Orthorhombic Hf3Co2Pd2Si5 from first principles

This crystal was built from Hf3Co2Ni2Si5 (Pmm2; itself made from CoSi2 by substitution) by replacing Ni by Pd.

Method
VASP relaxed the cell in r2SCAN, with PBE PAW potentials (Si, Co, Pd, Hf_pv), a 450 eV cutoff, Gaussian smearing of 0.1 eV. A copy was also relaxed with PBEsol (VASP), the machine-learned potential MACE-MPA-0 and BEEF-vdW (VASP).

Computing times, on virtual CPUs of a shared Intel Xeon server
Method | k-points | One run
r2SCAN (VASP) | 9×4×6 | 4.3 min on 6 CPUs
PBEsol (VASP) | 9×4×6 | 1.9 min on 4 CPUs
BEEF-vdW (VASP) | 9×4×6 | 3.1 min on 4 CPUs
MACE-MPA-0 | n/a | under 1 s on 1 CPU
One run is the wall time to compute the 12-atom cell from scratch, at fixed geometry with those k-points, plus any analysis of its bands, orbitals and charges, which differs between methods.

The properties listed below are for a state with no moment on Co. BEEF-vdW is a GGA with nonlocal correlation for dispersion forces, fitted with surface chemistry in mind. The density of states is a broadened average over interpolated bands, and can be 20% or more from the value at the Fermi level itself.

Structure
Orthorhombic, Pmm2 (No. 25), with a = 4.002 Å, b = 8.080 Å, c = 6.059 Å
Si 2g (0, 0.256, 0.225), 1d (1/2, 1/2, 0.799), 1c (1/2, 0, 0.774), 1d (1/2, 1/2, 0.213)
Co 1a (0, 0, 0.003), 1b (0, 1/2, 0.019)
Pd 2h (1/2, 0.279, 0.483)
Hf 2g (0, 0.250, 0.764), 1c (1/2, 0, 0.248)

Stability
At 0 K, MACE-MPA-0 finds no imaginary vibration in a supercell of 48 atoms.

Properties
Method | Formation energy (eV/atom) | Volume per atom (Å³) | Bulk modulus (GPa) | Density of states within 0.4 eV of E_F (states/eV per atom)
r2SCAN | −0.575 | 16.33 | n/a | 0.41
PBEsol | −0.638 | 16.13 | n/a | 0.46
MACE-MPA-0 | −0.608 | 16.60 | 159 | n/a
BEEF-vdW | −0.492 | 16.72 | n/a | 0.44

It has no band gap in r2SCAN.